Relaxed structures: SnGeSe4

A uniaxial stress strained SnGeSe4 along [0001]. Positive strain is tensile. The atoms and the rest of the lattice relaxed, so that the only stress is the imposed one.

SnGeSe4 (P-3m1), -2.4% uniaxial strain along [0001], relaxed in r2SCAN+D3(BJ) (VASP):
{"group": "P-3m1", "cell": {"a": 3.721, "c": 12.046}, "sites": [["Ge", "1a", 0, 0, 0], ["Se", "2d", "1/3", "2/3", 0.3667], ["Se", "2d", "1/3", "2/3", 0.8794], ["Sn", "1b", 0, 0, 0.5]]}

SnGeSe4 (P-3m1), -2.4% uniaxial strain along [0001], relaxed in rev-vdW-DF2 (VASP):
{"group": "P-3m1", "cell": {"a": 3.774, "c": 11.691}, "sites": [["Ge", "1a", 0, 0, 0], ["Se", "2d", "1/3", "2/3", 0.3604], ["Se", "2d", "1/3", "2/3", 0.8736], ["Sn", "1b", 0, 0, 0.5]]}

SnGeSe4 (P-3m1), -2.4% uniaxial strain along [0001], relaxed in LDA (CP2K):
{"group": "P-3m1", "cell": {"a": 3.72, "c": 11.29}, "sites": [["Ge", "1a", 0, 0, 0], ["Se", "2d", "1/3", "2/3", 0.3584], ["Se", "2d", "1/3", "2/3", 0.8717], ["Sn", "1b", 0, 0, 0.5]]}

SnGeSe4 (P-3m1), -1.2% uniaxial strain along [0001], relaxed in r2SCAN+D3(BJ) (VASP):
{"group": "P-3m1", "cell": {"a": 3.716, "c": 12.194}, "sites": [["Ge", "1a", 0, 0, 0], ["Se", "2d", "1/3", "2/3", 0.3681], ["Se", "2d", "1/3", "2/3", 0.8805], ["Sn", "1b", 0, 0, 0.5]]}

SnGeSe4 (P-3m1), -1.2% uniaxial strain along [0001], relaxed in rev-vdW-DF2 (VASP):
{"group": "P-3m1", "cell": {"a": 3.766, "c": 11.834}, "sites": [["Ge", "1a", 0, 0, 0], ["Se", "2d", "1/3", "2/3", 0.3618], ["Se", "2d", "1/3", "2/3", 0.8748], ["Sn", "1b", 0, 0, 0.5]]}

SnGeSe4 (P-3m1), -1.2% uniaxial strain along [0001], relaxed in LDA (CP2K):
{"group": "P-3m1", "cell": {"a": 3.711, "c": 11.429}, "sites": [["Ge", "1a", 0, 0, 0], ["Se", "2d", "1/3", "2/3", 0.3598], ["Se", "2d", "1/3", "2/3", 0.8729], ["Sn", "1b", 0, 0, 0.5]]}

SnGeSe4 (P-3m1), +1.2% uniaxial strain along [0001], relaxed in r2SCAN+D3(BJ) (VASP):
{"group": "P-3m1", "cell": {"a": 3.709, "c": 12.491}, "sites": [["Ge", "1a", 0, 0, 0], ["Se", "2d", "1/3", "2/3", 0.3708], ["Se", "2d", "1/3", "2/3", 0.8829], ["Sn", "1b", 0, 0, 0.5]]}

SnGeSe4 (P-3m1), +1.2% uniaxial strain along [0001], relaxed in rev-vdW-DF2 (VASP):
{"group": "P-3m1", "cell": {"a": 3.751, "c": 12.122}, "sites": [["Ge", "1a", 0, 0, 0], ["Se", "2d", "1/3", "2/3", 0.3645], ["Se", "2d", "1/3", "2/3", 0.8771], ["Sn", "1b", 0, 0, 0.5]]}

SnGeSe4 (P-3m1), +1.2% uniaxial strain along [0001], relaxed in LDA (CP2K):
{"group": "P-3m1", "cell": {"a": 3.696, "c": 11.706}, "sites": [["Ge", "1a", 0, 0, 0], ["Se", "2d", "1/3", "2/3", 0.3627], ["Se", "2d", "1/3", "2/3", 0.8753], ["Sn", "1b", 0, 0, 0.5]]}

SnGeSe4 (P-3m1), +2.4% uniaxial strain along [0001], relaxed in r2SCAN+D3(BJ) (VASP):
{"group": "P-3m1", "cell": {"a": 3.706, "c": 12.639}, "sites": [["Ge", "1a", 0, 0, 0], ["Se", "2d", "1/3", "2/3", 0.3721], ["Se", "2d", "1/3", "2/3", 0.8841], ["Sn", "1b", 0, 0, 0.5]]}

SnGeSe4 (P-3m1), +2.4% uniaxial strain along [0001], relaxed in rev-vdW-DF2 (VASP):
{"group": "P-3m1", "cell": {"a": 3.744, "c": 12.266}, "sites": [["Ge", "1a", 0, 0, 0], ["Se", "2d", "1/3", "2/3", 0.3658], ["Se", "2d", "1/3", "2/3", 0.8783], ["Sn", "1b", 0, 0, 0.5]]}

SnGeSe4 (P-3m1), +2.4% uniaxial strain along [0001], relaxed in LDA (CP2K):
{"group": "P-3m1", "cell": {"a": 3.689, "c": 11.845}, "sites": [["Ge", "1a", 0, 0, 0], ["Se", "2d", "1/3", "2/3", 0.3641], ["Se", "2d", "1/3", "2/3", 0.8765], ["Sn", "1b", 0, 0, 0.5]]}

SnGeSe4 (P-3m1), +2.4% uniaxial strain along [0001], other dimensions held, relaxed in r2SCAN+D3(BJ) (VASP):
{"group": "P-3m1", "cell": {"a": 3.712, "c": 12.639}, "sites": [["Ge", "1a", 0, 0, 0], ["Se", "2d", "1/3", "2/3", 0.3722], ["Se", "2d", "1/3", "2/3", 0.8842], ["Sn", "1b", 0, 0, 0.5]]}

SnGeSe4 (P-3m1), +2.4% uniaxial strain along [0001], other dimensions held, relaxed in rev-vdW-DF2 (VASP):
{"group": "P-3m1", "cell": {"a": 3.761, "c": 12.266}, "sites": [["Ge", "1a", 0, 0, 0], ["Se", "2d", "1/3", "2/3", 0.3663], ["Se", "2d", "1/3", "2/3", 0.8786], ["Sn", "1b", 0, 0, 0.5]]}

SnGeSe4 (P-3m1), +2.4% uniaxial strain along [0001], other dimensions held, relaxed in LDA (CP2K):
{"group": "P-3m1", "cell": {"a": 3.703, "c": 11.845}, "sites": [["Ge", "1a", 0, 0, 0], ["Se", "2d", "1/3", "2/3", 0.3644], ["Se", "2d", "1/3", "2/3", 0.8767], ["Sn", "1b", 0, 0, 0.5]]}
